Relaxed structures: Sr2ZrTiO6

The crystal structure of Sr2ZrTiO6 was changed from P4/mmm to Amm2 or Fm-3m. The composition was held, and the atoms and the lattice relaxed within each structure's symmetry.

Sr2ZrTiO6 (P4/mmm), unstable to distortion according to a learned potential, relaxed in PBE (GPAW):
{"group": "P4/mmm", "cell": {"a": 5.72, "c": 4.078}, "sites": [["O", "1b", 0, 0, 0.5], ["O", "1d", 0.5, 0.5, 0.5], ["O", "4j", 0.2573, 0.2573, 0], ["Sr", "2e", 0, 0.5, 0.5], ["Ti", "1c", 0.5, 0.5, 0], ["Zr", "1a", 0, 0, 0]]}

Sr2ZrTiO6 (P4/mmm), unstable to distortion according to a learned potential, relaxed in TPSS (VASP):
{"group": "P4/mmm", "cell": {"a": 5.709, "c": 4.071}, "sites": [["O", "1b", 0, 0, 0.5], ["O", "1d", 0.5, 0.5, 0.5], ["O", "4j", 0.2577, 0.2577, 0], ["Sr", "2e", 0, 0.5, 0.5], ["Ti", "1c", 0.5, 0.5, 0], ["Zr", "1a", 0, 0, 0]]}

Sr2ZrTiO6 (Amm2), unstable to distortion according to a learned potential, relaxed in PBE (GPAW):
{"group": "Amm2", "cell": {"a": 4.069, "b": 8.083, "c": 8.127}, "sites": [["O", "2a", 0, 0, 0.29], ["O", "2a", 0, 0, 0.7758], ["O", "2b", 0.5, 0, 0.0234], ["O", "2b", 0.5, 0, 0.5324], ["O", "4d", 0, 0.2427, 0.5302], ["Sr", "4e", 0.5, 0.2483, 0.2977], ["Ti", "2a", 0, 0, 0.5423], ["Zr", "2a", 0, 0, 0.0404]]}

Sr2ZrTiO6 (Amm2), unstable to distortion according to a learned potential, relaxed in PBEsol (VASP):
{"group": "Amm2", "cell": {"a": 4.029, "b": 8.011, "c": 8.052}, "sites": [["O", "2a", 0, 0, 0.2916], ["O", "2a", 0, 0, 0.776], ["O", "2b", 0.5, 0, 0.0198], ["O", "2b", 0.5, 0, 0.5328], ["O", "4d", 0, 0.2423, 0.5306], ["Sr", "4e", 0.5, 0.2497, 0.2978], ["Ti", "2a", 0, 0, 0.5422], ["Zr", "2a", 0, 0, 0.0408]]}

Sr2ZrTiO6 (Fm-3m), unstable to distortion according to a learned potential, relaxed in PBE (GPAW):
{"group": "Fm-3m", "cell": {"a": 8.102}, "sites": [["O", "24e", 0, 0, 0.2434], ["Sr", "8c", 0.25, 0.25, 0.25], ["Ti", "4a", 0, 0, 0], ["Zr", "4b", 0, 0, 0.5]]}

Sr2ZrTiO6 (Fm-3m), unstable to distortion according to a learned potential, relaxed in TPSS (VASP):
{"group": "Fm-3m", "cell": {"a": 8.087}, "sites": [["O", "24e", 0, 0, 0.2429], ["Sr", "8c", 0.25, 0.25, 0.25], ["Ti", "4a", 0, 0, 0], ["Zr", "4b", 0, 0, 0.5]]}
